Crystal record: MgSn2ZnO4 (Amm2)

The starting structure is that of SnO (P4/nmm), with 1/4 of the Sn replaced by Mg and 1/4 of the Sn replaced by Zn in one ordered arrangement.

Method
Structure relaxed by rev-vdW-DF2 in the program VASP. Also run on that structure: the hybrid HSEsol (VASP) and r2SCAN (GPAW).

Computing times, on virtual CPUs of a shared server
Method | k-points | One run
rev-vdW-DF2 (VASP) | 7×4×4 | not given
r2SCAN (GPAW) | 7×4×4 | 8.5 min on 8 CPUs
HSEsol (VASP) | 4×3×3 | not given
One run is the wall time to compute the 8-atom cell from scratch, at fixed geometry with those k-points, plus any analysis of its bands, orbitals and charges, which differs between methods.

A machine-learned potential finds that this structure, once disturbed, distorts and gains at least 125 meV per atom. The HSEsol k-mesh misses a band edge, which was reached by a step of 0.20 eV along the rev-vdW-DF2 bands.

Structure
The crystal is orthorhombic (Amm2). Its primitive cell in fractional coordinates:
a, b, c = 3.874, 6.053, 6.053 Å; α, β, γ = 79.57°, 90°, 90°
O 0.5 0.2475 0.2475
O 0 0.4865 0.9845
O 0.5 0.7195 0.7195
O 0 0.9845 0.4865
Mg 0 0.1859 0.1859
Zn 0 0.6695 0.6695
Sn 0.5 0.0964 0.6102
Sn 0.5 0.6102 0.0964

Mg has 4 O at 2.00 to 2.02 Å; Zn has 4 O at 1.99 to 2.02 Å; Sn has 4 O at 2.22 to 2.26 Å.

Properties
Band gap (eV): rev-vdW-DF2 gives 1.56, HSEsol gives 2.34, r2SCAN gives 1.91
Formation energy (eV/atom): rev-vdW-DF2 gives −1.600
Volume per atom (Å³): rev-vdW-DF2 gives 17.45
Harmonic-mean hole mass (m_e): rev-vdW-DF2 gives 1.84

In rev-vdW-DF2 the gap is indirect; the valence edge is mainly O p and Sn s.